Relaxed structures: ThCl4

One point defect at a time was put into ThCl4: Cl vacancy; Th vacancy. The perfect cell has 30 atoms. Its lattice was held, and the atoms relaxed.

A neutral Cl vacancy in ThCl4 (I41/amd), 30-atom cell, spin-polarized, relaxed in r2SCAN:
{"group": "C2", "cell": {"a": 24.352, "b": 8.54, "c": 8.54, "beta": 110.53}, "sites": [["Cl", "2a", 0, 0.6905, 0], ["Cl", "4c", 0.0212, 0.0224, 0.7672], ["Cl", "4c", 0.0219, 0.3949, 0.7279], ["Cl", "4c", 0.0692, 0.7119, 0.4544], ["Cl", "4c", 0.0992, 0.2142, 0.1553], ["Cl", "4c", 0.1027, 0.1987, 0.5301], ["Cl", "4c", 0.151, 0.527, 0.9304], ["Cl", "4c", 0.1542, 0.9014, 0.8711], ["Cl", "4c", 0.1844, 0.897, 0.4254], ["Cl", "4c", 0.1844, 0.5236, 0.405], ["Cl", "4c", 0.2318, 0.2418, 0.7955], ["Cl", "4c", 0.2331, 0.1894, 0.1719], ["Th", "4c", 0.0493, 0.711, 0.7479], ["Th", "4c", 0.1256, 0.2125, 0.8708], ["Th", "4c", 0.2083, 0.2107, 0.4576]]}

A neutral Cl vacancy in ThCl4 (I41/amd), 30-atom cell, spin-polarized, relaxed in PBEsol:
{"group": "C2", "cell": {"a": 24.025, "b": 8.448, "c": 8.448, "beta": 110.59}, "sites": [["Cl", "2a", 0, 0.6844, 0], ["Cl", "4c", 0.0226, 0.0211, 0.7821], ["Cl", "4c", 0.0231, 0.3953, 0.7238], ["Cl", "4c", 0.067, 0.7179, 0.4539], ["Cl", "4c", 0.1, 0.2181, 0.1595], ["Cl", "4c", 0.1024, 0.1926, 0.5306], ["Cl", "4c", 0.1516, 0.5286, 0.9428], ["Cl", "4c", 0.1555, 0.8996, 0.8619], ["Cl", "4c", 0.1842, 0.5256, 0.4062], ["Cl", "4c", 0.1844, 0.895, 0.4306], ["Cl", "4c", 0.2318, 0.2509, 0.7961], ["Cl", "4c", 0.233, 0.181, 0.1692], ["Th", "4c", 0.0517, 0.7108, 0.7553], ["Th", "4c", 0.1266, 0.2122, 0.8728], ["Th", "4c", 0.2082, 0.2107, 0.4573]]}

A neutral Th vacancy in ThCl4 (I41/amd), 30-atom cell, relaxed in r2SCAN (doubtful: the cell, or its vacuum, may be too small for this result):
{"group": "I-4m2", "cell": {"a": 8.54, "c": 22.806}, "sites": [["Cl", "8i", 0, 0.1883, 0.9342], ["Cl", "8i", 0, 0.1886, 0.2772], ["Cl", "8i", 0, 0.1962, 0.6044], ["Cl", "8i", 0, 0.3065, 0.7986], ["Cl", "8i", 0, 0.312, 0.1444], ["Cl", "8i", 0, 0.3826, 0.4747], ["Th", "2c", 0, 0.5, 0.25], ["Th", "4e", 0, 0, 0.1703], ["Th", "4f", 0, 0.5, 0.6017]]}

A neutral Th vacancy in ThCl4 (I41/amd), 30-atom cell, relaxed in PBEsol (doubtful: the cell, or its vacuum, may be too small for this result):
{"group": "I-4m2", "cell": {"a": 8.448, "c": 22.49}, "sites": [["Cl", "8i", 0, 0.1189, 0.7258], ["Cl", "8i", 0, 0.1867, 0.3941], ["Cl", "8i", 0, 0.1923, 0.0485], ["Cl", "8i", 0, 0.3057, 0.8535], ["Cl", "8i", 0, 0.3127, 0.5272], ["Cl", "8i", 0, 0.3127, 0.1844], ["Th", "2b", 0, 0, 0.5], ["Th", "4e", 0, 0, 0.1489], ["Th", "4f", 0, 0.5, 0.0796]]}
